Relaxed structures: BaSrZrSnO6

The Sr and Ba atoms of BaSrZrSnO6 were arranged in different patterns on the sites that they share. All patterns used one cell of 20 atoms with 4 of these sites, and the atoms and the lattice relaxed.

BaSrZrSnO6 (F-43m), relaxed in r2SCAN:
{"group": "F-43m", "cell": {"a": 8.269}, "sites": [["Ba", "4c", 0.25, 0.25, 0.25], ["O", "24f", 0, 0, 0.2484], ["Sn", "4a", 0, 0, 0], ["Sr", "4d", 0.25, 0.25, 0.75], ["Zr", "4b", 0, 0, 0.5]]}

BaSrZrSnO6 (P42/mmc), unstable to distortion according to a learned potential, relaxed in r2SCAN:
{"group": "P4_2/mmc", "cell": {"a": 5.848, "c": 8.263}, "sites": [["Ba", "2e", 0, 0, 0.25], ["O", "4i", 0, 0.5, 0.2484], ["O", "8q", 0.2519, 0.2551, 0], ["Sn", "2c", 0, 0.5, 0], ["Sr", "2f", 0.5, 0.5, 0.25], ["Zr", "2d", 0, 0.5, 0.5]]}

BaSrZrSnO6 (P42/mmc), unstable to distortion according to a learned potential, relaxed in PBEsol:
{"group": "P4_2/mmc", "cell": {"a": 5.828, "c": 8.236}, "sites": [["Ba", "2e", 0, 0, 0.25], ["O", "4i", 0, 0.5, 0.249], ["O", "8q", 0.2523, 0.2542, 0], ["Sn", "2c", 0, 0.5, 0], ["Sr", "2f", 0.5, 0.5, 0.25], ["Zr", "2d", 0, 0.5, 0.5]]}

BaSrZrSnO6 (P4/nmm), unstable to distortion according to a learned potential, relaxed in r2SCAN:
{"group": "P4/nmm", "origin": 2, "cell": {"a": 5.846, "c": 8.266}, "sites": [["Ba", "2b", 0.25, 0.75, 0.5], ["O", "2c", 0.25, 0.25, 0.0018], ["O", "2c", 0.25, 0.25, 0.4984], ["O", "8j", 0.0016, 0.0016, 0.2435], ["Sn", "2c", 0.25, 0.25, 0.248], ["Sr", "2a", 0.25, 0.75, 0], ["Zr", "2c", 0.25, 0.25, 0.7545]]}

BaSrZrSnO6 (P4/nmm), unstable to distortion according to a learned potential, relaxed in PBEsol:
{"group": "P4/nmm", "origin": 2, "cell": {"a": 5.827, "c": 8.238}, "sites": [["Ba", "2b", 0.25, 0.75, 0.5], ["O", "2c", 0.25, 0.25, 0.0014], ["O", "2c", 0.25, 0.25, 0.4994], ["O", "8j", 0.001, 0.001, 0.2441], ["Sn", "2c", 0.25, 0.25, 0.2485], ["Sr", "2a", 0.25, 0.75, 0], ["Zr", "2c", 0.25, 0.25, 0.7541]]}
